Hexagonal Hf4C2AsSe from first principles

This crystal was modelled from Ti4C2AsSe (P-6m2) by replacing Ti by Hf.

The geometry is from r2SCAN (500 eV cutoff) under symmetry constraints. Values from PBEsol follow a separate relaxation.

Computing times, on virtual CPUs of a shared AMD EPYC server
Method | k-points | One run
r2SCAN | 14×14×3 | 92 s on 1 CPU
PBEsol | 14×14×3 | 57 s on 1 CPU
r2SCAN+SOC | 14×14×3 | 2.6 min on 2 CPUs
HSE06 | 11×11×3 | 60 s on 8 CPUs
HSE12s+SOC | 11×11×3 | 8.9 min on 16 CPUs
One run is the wall time to compute the 8-atom cell from scratch, at fixed geometry with those k-points, plus any analysis of its bands, orbitals and charges, which differs between methods.

The formation energy's elemental references include diamond-cubic C. The resistivity is only the part that phonons cause in a perfect, ordered crystal, by the Boltzmann equation with harmonic phonons and no thermal expansion. In tests, half of 74 compounds measured 1.1 to 2 times r2SCAN's value, or 1.2 to 2.1 times PBEsol's, in part from their defects. A quarter measured more, carbides often several times as much, and a few about a third less than was computed. Spin-orbit coupling is left out, and can matter with Hf: in tests with Ta, W, Re, Ir and Pt, leaving it out put the resistivity 4 to 36% low. The mean over directions is the inverse of the mean conductivity, and is near a polycrystal's value.

Formation energy (eV/atom): r2SCAN gives −1.235, PBEsol gives −1.148
Volume per atom (Å³): r2SCAN gives 15.83, PBEsol gives 15.44
Resistivity from phonons at 300 K (mean over directions), in μΩ cm: r2SCAN gives 26.8, PBEsol gives 23.0
Bulk modulus (GPa): PBEsol gives 178

It has no band gap in r2SCAN, and the states at the Fermi level are mainly Hf d. It has none in HSE06 or HSE12s+SOC either.

At 0 K, r2SCAN finds no imaginary vibration in a supercell of 400 atoms.

The crystal is hexagonal (P-6m2). Its primitive cell in extended XYZ format, in Å:
8
Lattice="3.434 0 0 -1.717 2.9739 0 0 0 12.4007" pbc="T T T"
C 1.717 0.991 3.095
C 1.717 0.991 9.305
Hf 0 0 4.271
Hf 0 0 8.13
Hf 0 1.983 1.863
Hf 0 1.983 10.538
As 0 0 0
Se 0 1.983 6.2